Crystal record: PtAu7 (Fm-3m)

PtAu7 was modelled from Au (Fm-3m) by replacing 12.5% of the Au by Pd in an ordered pattern, then replacing Pd by Pt.

Our DFT code relaxed the cell in PBE, with our DFT code's soft PAW datasets, plane waves to 420 eV, Gaussian smearing of 0.1 eV. A copy was also relaxed with the machine-learned potential PET-OMat-S and r2SCAN (our DFT code).

Computing times, on virtual CPUs of a shared Intel Xeon (Granite Rapids) server
Method | k-points | Work | Runs | Total CPU time
PBE (our DFT code) | 8×8×8 | 4 cells of 8 atoms, relaxed, some with phonons and elastic constants | 57 | 1.7 h
r2SCAN (our DFT code) | 8×8×8 | 4 cells of 8 atoms, relaxed, some with elastic constants | 31 | 49 min
PET-OMat-S | n/a | 4 cells of 8 atoms, relaxed, some with phonons and elastic constants | 58 | 0.8 min
This crystal was computed as one of a series. A total includes any relaxation, mostly from another method's geometry, and further runs for band edges, spin states, other properties or references, whose cells and meshes can differ.

PBE: This metal's shear constants change too much with the k-mesh or smearing to give. The density of states is a broadened average over interpolated bands, and can be 20% or more from the value at the Fermi level itself.

Property | PBE | PET-OMat-S | r2SCAN
Formation energy (eV/atom) | 0.006 | −0.007 | 0.002
Volume per atom (Å³) | 17.61 | 17.58 | 17.20
Bulk modulus (GPa) | 153 | 150 | 167
Density of states at E_F (states/eV per atom) | 0.29 | n/a | 0.27
Highest phonon at Γ (cm⁻¹) | 148 | 148 | n/a

It has no band gap in PBE. Local-orbital LDA in the program SIESTA disagrees on the highest TO phonon at Γ, giving 186 cm⁻¹.

At 0 K, PBE finds no imaginary vibration at the zone centre.

The crystal is cubic, Fm-3m (No. 225), with a = 8.260 Å. Its sites are Pt 4a (0, 0, 0); Au 24d (0, 1/4, 1/4), 4b (0, 0, 1/2).